Relaxed structures: Sc3AlN4

The amount of S in Sc3AlN4 was varied, by putting it in place of one N atom (next to 6 Sc) in cells of 32 and 8 atoms. In each cell the atoms and the lattice relaxed.

S substituting for N (next to 6 Sc) in Sc3AlN4 (R-3m), 6.25% S, relaxed in PBEsol (Quantum ESPRESSO):
{"group": "R3m", "cell": {"a": 6.247, "c": 30.557}, "sites": [["Al", "3a", 0, 0, 0.4995], ["Al", "9b", 0.1695, 0.339, 0.8322], ["N", "3a", 0, 0, 0.1295], ["N", "3a", 0, 0, 0.3785], ["N", "3a", 0, 0, 0.8688], ["N", "9b", 0.0001, 0.5001, 0.1296], ["N", "9b", 0.0003, 0.5001, 0.6234], ["N", "9b", 0.0014, 0.5007, 0.87], ["N", "9b", 0.1671, 0.3343, 0.7107], ["S", "3a", 0, 0, 0.6235], ["Sc", "3a", 0, 0, 0.2487], ["Sc", "3a", 0, 0, 0.7531], ["Sc", "3a", 0, 0, 0.9993], ["Sc", "9b", 0.0022, 0.5011, 0.7535], ["Sc", "9b", 0.0158, 0.5079, 0.0036], ["Sc", "9b", 0.1748, 0.3497, 0.5768]]}

S substituting for N (next to 6 Sc) in Sc3AlN4 (R-3m), 25% S, relaxed in PBEsol (Quantum ESPRESSO):
8
Lattice="-1.5899 -2.7537 0 -1.5899 2.7537 0 1.5899 0.9179 -10.7366" pbc="T T T"
S 0 1.836 -9.336
Sc 0 0 -7.591
N -1.59 0.918 -6.457
Al -1.59 -0.918 -5.2
N 0 0 -4.226
Sc -1.59 0.918 -2.83
N -1.59 -0.918 -1.563
Sc 0 0 -0.375
